Relaxed structures: WNb

Films of WNb with (010) faces were cut to different thicknesses. Each has the bulk's composition, and bare surfaces. Indices refer to the conventional cell of the ordered crystal (Cmmm). On the cubic axes of the simpler crystal in which Nb and W aren't told apart, (010) is of the type {110}. The in-plane lattice was held at the bulk's, and all atoms relaxed.

The (010) surface of WNb (Cmmm), 4.6 Å film, relaxed in PBE (Quantum ESPRESSO):
4
Lattice="4.5847 0 0 0 3.2363 0 0 0 15.2793" pbc="T T F"
Nb 0 1.618 6.49
W 2.292 0 6.65
W 2.292 1.618 8.63
Nb 0 0 8.789

The (010) surface of WNb (Cmmm), 9.1 Å film, relaxed in PBE (Quantum ESPRESSO):
8
Lattice="4.5847 0 0 0 3.2363 0 0 0 19.8379" pbc="T T F"
Nb 0 1.618 6.465
W 2.292 0 6.634
Nb 0 0 8.757
W 2.292 1.618 8.769
W 2.292 0 11.069
Nb 0 1.618 11.081
W 2.292 1.618 13.204
Nb 0 0 13.372

The (010) surface of WNb (Cmmm), 13.7 Å film, relaxed in PBE (Quantum ESPRESSO):
12
Lattice="4.5847 0 0 0 3.2363 0 0 0 24.3965" pbc="T T F"
Nb 0 1.618 6.471
W 2.292 0 6.631
Nb 0 0 8.757
W 2.292 1.618 8.772
W 2.292 0 11.065
Nb 0 1.618 11.062
Nb 0 0 13.334
W 2.292 1.618 13.332
W 2.292 0 15.625
Nb 0 1.618 15.64
W 2.292 1.618 17.766
Nb 0 0 17.925

The (010) surface of WNb (Cmmm), 18.2 Å film, relaxed in PBE (Quantum ESPRESSO):
16
Lattice="4.5847 0 0 0 3.2363 0 0 0 28.955" pbc="T T F"
Nb 0 1.618 6.462
W 2.292 0 6.622
Nb 0 0 8.752
W 2.292 1.618 8.765
W 2.292 0 11.058
Nb 0 1.618 11.053
Nb 0 0 13.33
W 2.292 1.618 13.33
W 2.292 0 15.625
Nb 0 1.618 15.625
Nb 0 0 17.902
W 2.292 1.618 17.897
W 2.292 0 20.19
Nb 0 1.618 20.203
W 2.292 1.618 22.333
Nb 0 0 22.493
